Trigonal Cd5S3Te2 from first principles

This crystal was derived from Zn5S3Te2 (R3m; itself made from ZnS by substitution) by replacing Zn by Cd.

How was it computed?
We optimised the atoms and lattice with plane-wave PBE, keeping the symmetry. For comparison we relaxed it with the machine-learned potential PET-OMat-S and r2SCAN.

Computing times, on virtual CPUs of a shared Intel Xeon (Granite Rapids) server
Method | k-points | One run
PBE | 7×7×7 | 3.4 min on 2 CPUs
r2SCAN | 7×7×7 | 1.8 min on 2 CPUs
PET-OMat-S | n/a | under 1 s on 1 CPU
One run is the wall time to compute the 10-atom cell from scratch, at fixed geometry with those k-points, plus any analysis of its bands, orbitals and charges, which differs between methods.

Spin-orbit coupling is left out of the properties listed below, though the crystal holds Te. The formation energy's elemental references include the S8 molecule.

Where are the atoms?
data_Cd5S3Te2
_symmetry_space_group_name_H-M 'R3m'
_symmetry_Int_Tables_number 160
_cell_length_a 4.379
_cell_length_b 4.379
_cell_length_c 53.964
_cell_angle_alpha 90
_cell_angle_beta 90
_cell_angle_gamma 120
loop_
_atom_site_label
_atom_site_fract_x
_atom_site_fract_y
_atom_site_fract_z
S1 0 0 0.917
S2 0 0 0.781
S3 0 0 0.053
Cd1 0 0 0.2641
Cd2 0 0 0.8697
Cd3 0 0 0.4614
Cd4 0 0 0.7333
Cd5 0 0 0.0057
Te1 0 0 0.3171
Te2 0 0 0.5144

What is known of its stability?
At 0 K, PBE finds no imaginary vibration at the zone centre.

What does the calculation predict?
Property | PBE | PET-OMat-S | r2SCAN
Band gap (eV) | 0.00 | n/a | 0.38
Formation energy (eV/atom) | −0.532 | −0.529 | n/a
Volume per atom (Å³) | 29.87 | 30.01 | 29.08
Bulk modulus (GPa) | n/a | 44 | n/a
Highest TO phonon at Γ (cm⁻¹) | 271 | 272 | 287

It has no band gap in PBE.